Relaxed structures: Sn3S2Se

The S and Se atoms of Sn3S2Se were arranged in different patterns on the sites that they share. All patterns used one cell of 12 atoms with 6 of these sites, and the atoms and the lattice relaxed.

Sn3S2Se (C2/m), Immm order, relaxed in PBEsol (GPAW):
{"group": "C2/m", "cell": {"a": 7.111, "b": 12.296, "c": 4.1, "beta": 125.19}, "sites": [["S", "4g", 0, 0.3354, 0], ["Se", "2a", 0, 0, 0], ["Sn", "2d", 0, 0.5, 0.5], ["Sn", "4h", 0, 0.1733, 0.5]]}

Sn3S2Se (C2/m), C2/m order, relaxed in PBEsol (GPAW):
{"group": "C2/m", "cell": {"a": 7.102, "b": 12.317, "c": 7.106, "beta": 109.57}, "sites": [["S", "2b", 0, 0.5, 0], ["S", "2c", 0, 0, 0.5], ["S", "4h", 0, 0.3293, 0.5], ["Se", "4g", 0, 0.1656, 0], ["Sn", "4i", 0.2407, 0.5, 0.7447], ["Sn", "8j", 0.2494, 0.3366, 0.258]]}
